Relaxed structures: NiS2O8

In NiS2O8, one O atom in 24 (site 4 of 8) was replaced by C or Cl. All runs used one cell of 33 atoms, in which the atoms and the lattice relaxed.

NiS2O8 (R3), relaxed in PBEsol:
{"group": "R3", "cell": {"a": 7.902, "c": 22.039}, "sites": [["Ni", "3a", 0, 0, 0.1533], ["Ni", "3a", 0, 0, 0.3552], ["Ni", "3a", 0, 0, 0.6477], ["O", "9b", 0.029, 0.1977, 0.5892], ["O", "9b", 0.0455, 0.8188, 0.6908], ["O", "9b", 0.0731, 0.528, 0.5817], ["O", "9b", 0.0775, 0.2205, 0.3086], ["O", "9b", 0.0955, 0.232, 0.1973], ["O", "9b", 0.1794, 0.7464, 0.067], ["O", "9b", 0.1931, 0.7794, 0.4592], ["O", "9b", 0.2014, 0.7553, 0.7673], ["S", "9b", 0.009, 0.2791, 0.2526], ["S", "9b", 0.041, 0.6705, 0.4167]]}

Cl substituting for O (site 4 of 8) in NiS2O8 (R3), 1 in 24, spin-polarized, relaxed in PBEsol:
33
Lattice="-8.0673 0.1811 -0.3318 4.1893 -7.0929 0.349 -3.789 2.2319 7.2009" pbc="T T T"
Ni -3.9 -2.306 0.341
O 0.749 -3.156 0.6
O -1.478 -4.668 0.711
O 1.319 -6.116 0.828
O -5.463 -1.676 1.235
O -3.617 -3.871 1.437
O -2.751 -1.283 1.434
S -6.729 -2.47 1.582
S -2.778 0.215 1.76
S -2.33 -4.516 1.947
O -7.724 -1.39 1.911
O -1.328 0.476 2.129
O -2.714 -5.965 2.193
O -6.5 -3.502 2.538
O -3.766 0.575 2.73
O -1.719 -3.832 3.039
Ni -8.05 0.161 3.049
O -6.583 -0.392 4.106
O -4.172 -5.346 4.337
O -1.17 -1.011 4.475
O -7.883 -2.777 4.891
Cl -4.126 -1.063 4.968
S -5.734 0.127 5.221
O -5.362 1.495 5.217
S -0.861 -2.053 5.559
O -10.251 1.413 5.589
O -2.207 -2.723 5.744
S -4.736 -5.195 5.753
O -4.599 -3.718 5.938
O -7.867 1.322 6.326
O -6.154 -0.512 6.523
O -8.792 -1.193 6.567
Ni -3.589 -2.556 7.087
